Relaxed structures: Co4Ga3Ge

In Co4Ga3Ge, every Co atom was replaced by Fe, Ni or Rh. Each began in the structure of Co4Ga3Ge, and the atoms and the lattice relaxed within its symmetry.

Co4Ga3Ge (R3), spin-polarized, relaxed in PBEsol (our DFT code):
{"group": "R3", "cell": {"a": 6.502, "c": 7.84}, "sites": [["Co", "3a", 0, 0, 0.0003], ["Co", "9b", 0.024, 0.2625, 0.4855], ["Ga", "9b", 0.1087, 0.7094, 0.9159], ["Ge", "3a", 0, 0, 0.7041]]}

Fe4Ga3Ge (R3), spin-polarized, relaxed in r2SCAN (GPAW):
{"group": "R3", "cell": {"a": 6.761, "c": 7.938}, "sites": [["Fe", "3a", 0, 0, 0.993], ["Fe", "9b", 0.0249, 0.2723, 0.4891], ["Ga", "9b", 0.1062, 0.7014, 0.916], ["Ge", "3a", 0, 0, 0.7005]]}

Rh4Ga3Ge (R3), relaxed in r2SCAN (GPAW):
{"group": "R3", "cell": {"a": 6.873, "c": 8.314}, "sites": [["Ga", "9b", 0.1106, 0.7124, 0.9156], ["Ge", "3a", 0, 0, 0.7039], ["Rh", "3a", 0, 0, 0.0014], ["Rh", "9b", 0.0234, 0.2593, 0.4855]]}

Rh4Ga3Ge (R3), held on the lattice of Co4Ga3Ge, relaxed in PBEsol (our DFT code):
{"group": "R3", "cell": {"a": 6.502, "c": 7.84}, "sites": [["Ga", "9b", 0.1066, 0.7083, 0.9147], ["Ge", "3a", 0, 0, 0.7072], ["Rh", "3a", 0, 0, 0.0095], ["Rh", "9b", 0.0321, 0.2652, 0.4826]]}

Rh4Ga3Ge (R3), held on the lattice of Co4Ga3Ge, relaxed in r2SCAN (GPAW):
{"group": "R3", "cell": {"a": 6.552, "c": 7.903}, "sites": [["Ga", "9b", 0.1073, 0.7091, 0.9148], ["Ge", "3a", 0, 0, 0.7067], ["Rh", "3a", 0, 0, 0.009], ["Rh", "9b", 0.0316, 0.2645, 0.4829]]}
